Crystal record: BaSrCd4Ag2Zn2 (Amm2)

BaSrCd4Ag2Zn2 was built from BaMg2AgZn (I4mm) by replacing Mg by Cd, then replacing 50% of the Ba by Sr in an ordered pattern.

Method
PBEsol: plane-wave DFT, gave the structure
HSE06: hybrid DFT, relaxed for itself
MACE-MPA-0: machine-learned potential, relaxed for itself
r2SCAN: meta-GGA DFT, relaxed for itself

Computing times, on virtual CPUs of a shared AMD EPYC server
Method | k-points | One run
PBEsol | 5×5×5 | 61 s on 1 CPU
r2SCAN | 5×5×5 | 76 s on 1 CPU
HISS | 5×5×5 | 77 s on 8 CPUs
HSE06 | 5×5×5 | 72 s on 8 CPUs
MACE-MPA-0 | n/a | under 1 s on 1 CPU
One run is the wall time to compute the 10-atom cell from scratch, at fixed geometry with those k-points, plus any analysis of its bands, orbitals and charges, which differs between methods.

HSE06 tends to make a metal's bands too wide and its moments too large, so a GGA is often nearer to measurement. The density of states is a broadened average over interpolated bands, and can be 20% or more from the value at the Fermi level itself.

Structure
data_BaSrCd4Ag2Zn2
_symmetry_space_group_name_H-M 'Amm2'
_symmetry_Int_Tables_number 38
_cell_length_a 6.327
_cell_length_b 6.336
_cell_length_c 11.909
_cell_angle_alpha 90
_cell_angle_beta 90
_cell_angle_gamma 90
loop_
_atom_site_label
_atom_site_fract_x
_atom_site_fract_y
_atom_site_fract_z
Cd1 0.2462 0.2501 0.2549
Zn1 0 0 0.392
Zn2 0.5 0 0.8897
Ag1 0.5 0 0.1092
Ag2 0 0 0.6074
Sr1 0 0 0.0012
Ba1 0.5 0 0.5014

Properties
Property | PBEsol | HSE06 | MACE-MPA-0 | r2SCAN
Formation energy (eV/atom) | −0.221 | −0.225 | −0.246 | −0.247
Volume per atom (Å³) | 23.87 | 25.69 | 25.74 | 24.81
Bulk modulus (GPa) | 50 | 40 | 35 | 47
Density of states within 0.4 eV of E_F (states/eV per atom) | 0.55 | 0.50 | n/a | 0.54
Shear modulus (GPa) | 15 | 14 | 13 | 15
Debye temperature from elasticity (K) | 169 | 165 | 161 | 172

It has no band gap in PBEsol. It has none in HISS or HSE06 either.

Stability
At 0 K, PBEsol finds no imaginary vibration at the zone centre.